Orthorhombic Ba2CaHf3O9 from first principles

Ba2CaHf3O9 was built from Ba2CaTi3O9 (Amm2; itself made from BaTiO3 by substitution) by replacing Ti by Hf.

How was it computed?
PBE: plane-wave DFT (GPAW), gave the structure
MACE-MPA-0: machine-learned potential, relaxed for itself
LAK: meta-GGA DFT (VASP), at the PBE geometry

Computing times, on virtual CPUs of a shared server
Method | k-points | One run
PBE (GPAW) | 6×5×5 | 10 min on 8 CPUs
LAK (VASP) | 6×5×5 | not given
MACE-MPA-0 | n/a | 1.2 s on 1 CPU
One run is the wall time to compute the 15-atom cell from scratch, at fixed geometry with those k-points, plus any analysis of its bands, orbitals and charges, which differs between methods.

A machine-learned potential finds that this structure, once disturbed, distorts and gains at least 7 meV per atom.

Where are the atoms?
data_Ba2CaHf3O9
_symmetry_space_group_name_H-M 'Amm2'
_symmetry_Int_Tables_number 38
_cell_length_a 4.178
_cell_length_b 5.915
_cell_length_c 17.832
_cell_angle_alpha 90
_cell_angle_beta 90
_cell_angle_gamma 90
loop_
_atom_site_label
_atom_site_fract_x
_atom_site_fract_y
_atom_site_fract_z
O1 0.5 0.2514 0.2461
O2 0 0 0.1552
O3 0.5 0.2452 0.4133
O4 0 0 0.8284
O5 0.5 0.2391 0.0774
O6 0 0 0.5005
Ca1 0 0 0.0193
Hf1 0.5 0 0.1657
Hf2 0.5 0 0.8352
Hf3 0.5 0 0.4983
Ba1 0 0 0.6677
Ba2 0 0 0.3361

What does the calculation predict?
Method | Band gap (eV) | Formation energy (eV/atom) | Volume per atom (Å³) | Harmonic-mean electron mass (m_e)
PBE | 3.65 | −3.266 | 14.69 | 0.614
MACE-MPA-0 | n/a | −3.487 | 14.56 | n/a
LAK | 4.39 | n/a | n/a | 0.649

In PBE the gap is indirect; the valence edge is mainly O p; the conduction edge is mainly Hf d.

What is known of its stability?
At 0 K, MACE-MPA-0 finds it unstable, with imaginary vibration at the zone centre (down to 122i cm⁻¹).